Relaxed structures: SnS2

A uniaxial stress strained SnS2 along [11-20]. Positive strain is tensile. The atoms and the rest of the lattice relaxed, so that the only stress is the imposed one.

SnS2 (P-3m1), relaxed in vdW-DF2 (SIESTA):
{"group": "P-3m1", "cell": {"a": 3.89, "c": 5.941}, "sites": [["S", "2d", "1/3", "2/3", 0.256], ["Sn", "1a", 0, 0, 0]]}

SnS2 (P-3m1), -0.8% uniaxial strain along [11-20], relaxed in r2SCAN+D3(BJ) (VASP):
{"group": "C2/m", "cell": {"a": 6.348, "b": 3.629, "c": 5.96, "beta": 90.1}, "sites": [["S", "4i", 0.1664, 0.5, 0.754], ["Sn", "2a", 0, 0, 0]]}

SnS2 (P-3m1), -0.8% uniaxial strain along [11-20], relaxed in rev-vdW-DF2 (Quantum ESPRESSO):
{"group": "C2/m", "cell": {"a": 6.394, "b": 3.655, "c": 5.878, "beta": 90.13}, "sites": [["S", "4i", 0.1664, 0.5, 0.7471], ["Sn", "2a", 0, 0, 0]]}

SnS2 (P-3m1), -0.8% uniaxial strain along [11-20], relaxed in r2SCAN+rVV10 (VASP):
{"group": "C2/m", "cell": {"a": 6.353, "b": 3.632, "c": 5.97, "beta": 90.06}, "sites": [["S", "4i", 0.1666, 0.5, 0.7539], ["Sn", "2a", 0, 0, 0]]}

SnS2 (P-3m1), -0.8% uniaxial strain along [11-20], relaxed in vdW-DF2 (SIESTA):
{"group": "C2/m", "cell": {"a": 6.75, "b": 3.86, "c": 5.961, "beta": 90.04}, "sites": [["S", "4i", 0.1665, 0.5, 0.7443], ["Sn", "2a", 0, 0, 0]]}

SnS2 (P-3m1), +0.8% uniaxial strain along [11-20], relaxed in vdW-DF2 (SIESTA):
{"group": "C2/m", "cell": {"a": 6.728, "b": 3.922, "c": 5.919, "beta": 90.02}, "sites": [["S", "4i", 0.1668, 0.5, 0.2563], ["Sn", "2a", 0, 0, 0]]}

SnS2 (P-3m1), +1.6% uniaxial strain along [11-20], relaxed in vdW-DF2 (SIESTA):
{"group": "C2/m", "cell": {"a": 6.717, "b": 3.953, "c": 5.9, "beta": 90.01}, "sites": [["S", "4i", 0.1669, 0.5, 0.2566], ["Sn", "2a", 0, 0, 0]]}

SnS2 (P-3m1), +1.6% uniaxial strain along [11-20], other dimensions held, relaxed in r2SCAN+D3(BJ) (VASP):
{"group": "C2/m", "cell": {"a": 6.336, "b": 3.717, "c": 5.945, "beta": 90.0}, "sites": [["S", "4i", 0.1666, 0.5, 0.7556], ["Sn", "2a", 0, 0, 0]]}

SnS2 (P-3m1), +1.6% uniaxial strain along [11-20], other dimensions held, relaxed in rev-vdW-DF2 (Quantum ESPRESSO):
{"group": "C2/m", "cell": {"a": 6.382, "b": 3.743, "c": 5.864, "beta": 90.0}, "sites": [["S", "4i", 0.1665, 0.5, 0.7487], ["Sn", "2a", 0, 0, 0]]}

SnS2 (P-3m1), +1.6% uniaxial strain along [11-20], other dimensions held, relaxed in vdW-DF2 (SIESTA):
{"group": "C2/m", "cell": {"a": 6.739, "b": 3.953, "c": 5.94, "beta": 90.0}, "sites": [["S", "4i", 0.1668, 0.5, 0.7451], ["Sn", "2a", 0, 0, 0]]}
